Crystal record: CaAsH (R3m)

CaAsH was built from SrAsH (R3m) by replacing Sr by Ca.

VASP relaxed the cell in r2SCAN, with PBE PAW potentials (H, Ca_sv, As), a 520 eV cutoff, Gaussian smearing of 0.02 eV. That geometry also served for RPA@r2SCAN (VASP). A copy was also relaxed with the hybrid HSE06 (VASP) and PBEsol (VASP).

Computing times, on virtual CPUs of a shared Intel Xeon server
Method | k-points | One run
r2SCAN (VASP) | 8×8×8 | not given
r2SCAN (GPAW) | 8×8×8 | 73 s on 2 CPUs
PBEsol (VASP) | 8×8×8 | not given
GLLB-SC (GPAW) | 8×8×8 | 13 s on 2 CPUs
SCAN+rVV10 (VASP) | 8×8×8 | not given
r2SCANh (VASP) | 4×4×4 | not given
HSE06 (VASP) | 4×4×4 | not given
RPA@r2SCAN (VASP) | n/a | not given
One run is the wall time to compute the 3-atom cell from scratch, at fixed geometry with those k-points, plus any analysis of its bands, orbitals and charges, which differs between methods. Semilocal runs correct the energies, forces and stresses of HSE06 (VASP) for a coarse k-mesh, and a single run's time leaves them out. The RPA's time for a cell covers about twenty starts of its program, on the primitive cell and several k-meshes, which count as one run.

The RPA's numerical error is about 5 meV per atom in a crystal with a clear gap and 15 in one without, or at times three times that, so it doesn't resolve smaller differences. The HSE06 k-mesh is coarse, which can put its gap about 0.05 eV off.

The crystal is trigonal (R3m). Its primitive cell in POSCAR format:
CaAsH
1.0
2.2603 1.305 3.2465
-2.2603 1.305 3.2465
0 -2.61 3.2465
H As Ca
1 1 1
Direct
0.6551 0.6551 0.6551
0.4971 0.4971 0.4971
0.0002 0.0002 0.0002

Property | r2SCAN | HSE06 | PBEsol | RPA@r2SCAN
Band gap (eV) | 0.77 | 1.16 | 0.20 | n/a
Formation energy (eV/atom) | −0.823 | −0.762 | −0.702 | −0.741
Volume per atom (Å³) | 19.15 | 19.19 | 18.33 | n/a
Bulk modulus (GPa) | 42 | n/a | 43 | n/a
Harmonic-mean electron mass (m_e) | 0.355 | 0.344 | n/a | n/a
Harmonic-mean hole mass (m_e) | 0.28 | 0.26 | n/a | n/a
Shear modulus (GPa) | 26 | n/a | 25 | n/a
Debye temperature from elasticity (K) | 346 | n/a | 336 | n/a

In r2SCAN the gap is indirect; the valence edge is mainly As p; the conduction edge is mainly Ca d and As p. GLLB-SC in the program GPAW disagrees on the band gap, giving 1.46 eV.

At 0 K, PBEsol finds no imaginary vibration at the zone centre, though the machine-learned potential MACE-MPA-0 finds a vibration that is very soft or unstable.